Relaxed structures: Ga5As3Sb2

One point defect at a time was put into Ga5As3Sb2: Ga vacancy (next to 4 As); Sb vacancy; F interstitial. The perfect cell has 30 atoms. Its lattice was held, and the atoms relaxed.

A neutral Ga vacancy (next to 4 As) in Ga5As3Sb2 (Cm), 30-atom cell, relaxed in r2SCAN:
29
Lattice="-4.1465 0 -5.8357 8.293 0 -5.8357 -2.0732 -10.3601 -2.9179" pbc="T T T"
Ga 4.141 -8.49 -11.632
Ga -0.039 -8.439 -11.546
Ga 4.191 0 -11.547
As 2.067 -8.432 -10.202
Sb 2.079 -4.083 -10.201
As 2.073 0 -10.185
As -2.072 -8.588 -10.124
Ga -2.075 -6.448 -8.936
Ga 2.069 -6.371 -8.872
Ga 6.215 -1.87 -8.714
Ga 2.035 -1.921 -8.628
Sb -4.139 -6.281 -7.291
Sb -0.017 -6.273 -7.273
Sb 4.152 -6.277 -7.283
As 4.14 -1.928 -7.284
As 0.001 -1.772 -7.206
Ga -4.13 -3.976 -5.989
Ga 4.142 -3.989 -5.954
Ga -0.002 -3.912 -6.019
Ga 0.055 -8.508 -5.764
Ga 4.111 0 -5.69
As -1.991 0 -4.457
As 1.957 0 -4.467
As -2.073 -8.443 -4.397
Sb -2.065 -4.079 -4.373
Sb 2.056 -4.087 -4.355
Ga -2.057 -6.384 -3.071
Ga 2.128 -1.853 -2.846
As 0 -1.917 -1.48

A neutral Ga vacancy (next to 4 As) in Ga5As3Sb2 (Cm), 30-atom cell, relaxed in PBEsol:
29
Lattice="-4.1372 0 -5.8186 8.2737 0 -5.8182 -2.0686 -10.3443 -2.9093" pbc="T T T"
Ga 4.133 -8.493 -11.61
Ga -0.06 -8.433 -11.499
Ga 4.194 0 -11.509
As 2.061 -8.428 -10.185
Sb 2.068 -4.074 -10.163
As 2.069 0 -10.161
As -2.07 -8.672 -10.041
Ga -2.068 -6.472 -8.921
Ga 2.059 -6.369 -8.848
Ga 6.202 -1.851 -8.7
Ga 2.008 -1.912 -8.59
Sb -4.123 -6.272 -7.268
Sb 4.136 -6.271 -7.253
As 4.129 -1.916 -7.276
Sb -0.02 -6.257 -7.239
As -0.001 -1.672 -7.132
Ga -4.125 -3.962 -5.966
Ga 0.001 -3.872 -6.012
Ga 4.127 -3.976 -5.938
Ga 0.071 -8.504 -5.748
Ga 4.095 0 -5.671
As -1.927 0 -4.497
As 1.91 0 -4.488
As -2.066 -8.436 -4.395
Sb -2.054 -4.072 -4.358
Sb 2.049 -4.087 -4.33
Ga -2.056 -6.382 -3.056
Ga 2.139 -1.841 -2.838
As 0.003 -1.908 -1.486

A neutral Sb vacancy in Ga5As3Sb2 (Cm), 30-atom cell, spin-polarized, relaxed in r2SCAN:
29
Lattice="-4.1465 0 -5.8357 8.293 0 -5.8357 -2.0732 -10.3601 -2.9179" pbc="T T T"
Ga 0.02 -8.418 -11.606
Ga 4.15 -8.397 -11.591
Ga 4.125 -0.022 -11.596
As -2.106 -8.429 -10.289
Sb 2.32 -4.106 -10.293
As 2.073 -8.382 -10.183
As 2.069 -0.029 -10.171
Ga -2.122 -6.392 -8.934
Ga 2.075 -6.292 -8.837
Ga 2.078 -10.337 -8.671
Ga 2.052 -2.031 -8.69
Ga 6.261 -1.68 -8.417
Sb 4.189 -6.257 -7.32
Sb -4.137 -6.222 -7.292
Sb -0.08 -6.234 -7.323
As -0.073 -2.029 -7.32
As 4.123 -1.979 -7.257
Ga -0.58 -4.028 -5.867
Ga 4.162 -4.041 -5.884
Ga -0.001 -0.033 -5.862
Ga -0.044 -8.421 -5.83
Ga -3.44 -4.093 -5.76
Sb 1.837 -4.115 -4.463
As -2.062 -8.395 -4.354
As -2.056 -0.028 -4.379
As 2.042 -0.01 -4.426
Ga -2.06 -6.185 -3.159
Ga 2.048 -1.959 -2.926
As 0.09 -2.045 -1.387

A neutral Sb vacancy in Ga5As3Sb2 (Cm), 30-atom cell, spin-polarized, relaxed in PBEsol (doubtful):
29
Lattice="-4.1372 0 -5.8186 8.2737 0 -5.8182 -2.0686 -10.3443 -2.9093" pbc="T T T"
Ga 0.017 -8.409 -11.573
Ga 4.108 -8.367 -11.592
Ga 4.118 -0.019 -11.578
As -2.108 -8.41 -10.263
Sb 2.328 -4.11 -10.288
As 2.056 -8.365 -10.153
As 2.068 -0.025 -10.153
Ga -2.157 -6.386 -8.89
Ga 2.04 -6.272 -8.815
Ga 2.065 -2.034 -8.687
Ga 2.072 -10.331 -8.648
Ga 6.298 -1.705 -8.376
Sb -4.215 -6.156 -7.306
Sb -0.105 -6.22 -7.292
Sb 4.159 -6.248 -7.306
As -0.048 -2.015 -7.31
As 4.125 -1.978 -7.25
Ga 4.16 -4.034 -5.879
Ga -0.056 -8.408 -5.813
Ga -0.491 -3.998 -5.847
Ga -0.001 -0.026 -5.84
Ga -3.316 -4.226 -5.586
As -2.084 -8.352 -4.362
Sb 1.861 -4.109 -4.43
As -2.047 -0.029 -4.367
As 2.033 -0.02 -4.403
Ga -2.164 -6.061 -3.279
Ga 2.038 -1.96 -2.884
As 0.128 -2.117 -1.297

A neutral F interstitial in Ga5As3Sb2 (Cm), 30-atom cell, relaxed in r2SCAN:
31
Lattice="-4.1465 0 -5.8357 8.293 0 -5.8357 -2.0732 -10.3601 -2.9179" pbc="T T T"
Ga 4.112 -8.454 -11.564
Ga 0.008 -8.396 -11.62
Ga 4.127 -0.047 -11.59
As -2.036 -8.436 -10.222
As 2.05 -8.424 -10.203
Sb 2.054 -4.075 -10.208
As 2.059 -0.004 -10.197
Ga -2.142 -6.358 -8.938
Ga 2.124 -6.357 -8.889
Ga -2.034 -10.358 -8.673
Ga 2.057 -1.93 -8.663
Ga 6.211 -1.902 -8.679
Sb 4.24 -6.265 -7.358
Sb -0.008 -6.246 -7.389
As -4.152 -10.344 -7.305
As -0.015 -1.934 -7.29
As 4.136 -1.937 -7.288
As -0.01 -10.288 -7.24
Sb -4.112 -6.264 -7.176
Ga -0.007 -4.012 -5.993
Ga 4.143 -4.018 -5.987
Ga -4.15 -3.966 -5.931
Ga -0.015 -8.247 -5.672
Ga 4.111 -0.002 -5.735
As -2.146 -8.502 -4.367
F -0.11 -6.443 -4.385
Sb 2.062 -4.063 -4.395
Sb -2.083 -4.034 -4.368
Ga -1.826 -6.379 -3.18
Ga 2.087 -1.903 -2.871
As -0.001 -1.958 -1.479

A neutral F interstitial in Ga5As3Sb2 (Cm), 30-atom cell, relaxed in PBEsol:
31
Lattice="-4.1372 0 -5.8186 8.2737 0 -5.8182 -2.0686 -10.3443 -2.9093" pbc="T T T"
Ga 0.014 -8.387 -11.586
Ga 4.126 -0.042 -11.554
Ga 4.111 -8.44 -11.522
As -2.03 -8.441 -10.204
As 2.048 -8.414 -10.171
Sb 2.049 -4.074 -10.17
As 2.058 -0.005 -10.172
Ga -2.195 -6.352 -8.949
Ga 2.102 -6.351 -8.852
Ga 6.202 -1.899 -8.653
Ga 2.053 -1.927 -8.637
Sb -0.05 -6.24 -7.386
As -4.136 -10.326 -7.283
Sb 4.219 -6.254 -7.331
As -0.018 -1.937 -7.271
As 4.13 -1.933 -7.27
As -0.01 -10.267 -7.22
Sb -4.113 -6.25 -7.142
Ga -0.005 -4.019 -5.984
Ga 4.137 -4.008 -5.968
Ga -4.135 -3.952 -5.903
Ga -0.008 -8.234 -5.671
Ga 0.041 -0.006 -5.739
Ga 4.103 -0.005 -5.716
As -2.123 -8.475 -4.353
F -0.05 -6.419 -4.364
Sb 2.058 -4.048 -4.387
Sb -2.066 -4.037 -4.348
Ga -1.854 -6.367 -3.137
Ga 2.084 -1.897 -2.865
As 0.004 -1.951 -1.474
